Relaxed structures: MgCdZn2O4

In MgCdZn2O4, every O atom was replaced by S or Te. Each began in the structure of MgCdZn2O4, and the atoms and the lattice relaxed within its symmetry.

MgCdZn2O4 (Amm2), relaxed in r2SCAN (our DFT code):
{"group": "Amm2", "cell": {"a": 3.316, "b": 7.84, "c": 8.254}, "sites": [["Cd", "2b", 0.5, 0, 0.1816], ["Mg", "2b", 0.5, 0, 0.8156], ["O", "2a", 0, 0, 0.3411], ["O", "2a", 0, 0, 0.6855], ["O", "4e", 0.5, 0.1892, 0.981], ["Zn", "4d", 0, 0.1794, 0.5072]]}

MgCdZn2O4 (Amm2), relaxed in LDA (CP2K):
{"group": "Amm2", "cell": {"a": 3.297, "b": 7.753, "c": 8.224}, "sites": [["Cd", "2b", 0.5, 0, 0.1827], ["Mg", "2b", 0.5, 0, 0.8133], ["O", "2a", 0, 0, 0.3422], ["O", "2a", 0, 0, 0.6828], ["O", "4e", 0.5, 0.1892, 0.9819], ["Zn", "4d", 0, 0.1807, 0.5076]]}

MgCdZn2S4 (Amm2), relaxed in r2SCAN (our DFT code):
{"group": "Amm2", "cell": {"a": 3.959, "b": 9.389, "c": 9.817}, "sites": [["Cd", "2b", 0.5, 0, 0.1753], ["Mg", "2b", 0.5, 0, 0.8233], ["S", "2a", 0, 0, 0.3277], ["S", "2a", 0, 0, 0.6813], ["S", "4e", 0.5, 0.1967, 0.9933], ["Zn", "4d", 0, 0.1714, 0.5029]]}

MgCdZn2S4 (Amm2), relaxed in LDA (CP2K):
{"group": "Amm2", "cell": {"a": 3.91, "b": 9.264, "c": 9.756}, "sites": [["Cd", "2b", 0.5, 0, 0.1766], ["Mg", "2b", 0.5, 0, 0.8218], ["S", "2a", 0, 0, 0.3294], ["S", "2a", 0, 0, 0.6771], ["S", "4e", 0.5, 0.1967, 0.9952], ["Zn", "4d", 0, 0.1725, 0.5023]]}

MgCdZn2Te4 (Amm2), relaxed in r2SCAN (our DFT code):
{"group": "Amm2", "cell": {"a": 4.477, "b": 10.691, "c": 11.068}, "sites": [["Cd", "2b", 0.5, 0, 0.1723], ["Mg", "2b", 0.5, 0, 0.8268], ["Te", "2a", 0, 0, 0.3233], ["Te", "2a", 0, 0, 0.6805], ["Te", "4e", 0.5, 0.1973, 0.997], ["Zn", "4d", 0, 0.1693, 0.5015]]}

MgCdZn2Te4 (Amm2), relaxed in PBEsol (our DFT code):
{"group": "Amm2", "cell": {"a": 4.436, "b": 10.628, "c": 11.003}, "sites": [["Cd", "2b", 0.5, 0, 0.1729], ["Mg", "2b", 0.5, 0, 0.8264], ["Te", "2a", 0, 0, 0.324], ["Te", "2a", 0, 0, 0.6782], ["Te", "4e", 0.5, 0.1964, 0.9981], ["Zn", "4d", 0, 0.1701, 0.5011]]}
